Crystal record: Sn3SiO8 (I-42m)

This crystal was modelled from Zr3SiO8 (I-42m) by replacing Zr by Sn.

We optimised the atoms and lattice with plane-wave HSE06 in our DFT code, keeping the symmetry. For comparison we relaxed it with r2SCAN (our DFT code) and the machine-learned potential MACE-MPA-0.

Computing times, on virtual CPUs of a shared Intel Xeon server
Method | k-points | One run
HSE06 (our DFT code) | 7×7×7 | 1.9 min on 6 CPUs
HSE06 (VASP) | 3×3×3 | not given
r2SCAN (our DFT code) | 7×7×7 | 2 min on 1 CPU
r2SCAN (our DFT code, second run) | 7×7×7 | 78 s on 1 CPU
DD-RSH-CAM (our DFT code) | 4×4×4 | 3.6 min on 1 CPU
MACE-MPA-0 | n/a | under 1 s on 1 CPU
One run is the wall time to compute the 12-atom cell from scratch, at fixed geometry with those k-points, plus any analysis of its bands, orbitals and charges, which differs between methods. One run of DD-RSH-CAM (our DFT code) leaves out the run for its permittivity. Semilocal runs correct the energies, forces and stresses of HSE06 (VASP) for a coarse k-mesh, and a single run's time leaves them out.

A machine-learned potential finds that this structure, once disturbed, distorts and gains at least 23 meV per atom.

The crystal is tetragonal (I-42m). Its primitive cell in extended XYZ format, in Å:
12
Lattice="-2.4357 2.4357 5.2872 2.4357 -2.4357 5.2872 2.4357 2.4357 -5.2872" pbc="T T T"
O -1.502 1.502 7.021
O 1.502 1.502 3.554
O 1.502 -1.502 7.021
O 0.934 0.934 -1.734
O 1.009 -1.009 4.435
O 1.427 1.427 0.852
O -1.009 1.009 4.435
O 1.009 1.009 6.139
Si 0 0 5.287
Sn 0 0 0
Sn 2.436 0 2.644
Sn 0 2.436 2.644

Band gap (eV): HSE06 gives 3.10, r2SCAN gives 2.06
Formation energy (eV/atom): HSE06 gives −1.785, r2SCAN gives −1.969, MACE-MPA-0 gives −1.923
Volume per atom (Å³): HSE06 gives 10.46, r2SCAN gives 10.52, MACE-MPA-0 gives 10.95
Harmonic-mean electron mass (m_e): HSE06 gives 0.238, r2SCAN gives 0.218

In HSE06 the gap is indirect; the conduction edge is mainly Sn s and O s. Local-orbital vdW-DF in the program SIESTA disagrees on the band gap, giving 0.32 eV. vdW-DF2 typically makes a semiconductor's gap 1.0 eV too narrow. VdW-DF2 in the program VASP disagrees on the band gap, giving 0.42 eV.

At 0 K, PBEsol in our DFT code finds it unstable, with imaginary vibration at the zone centre (down to 64i cm⁻¹).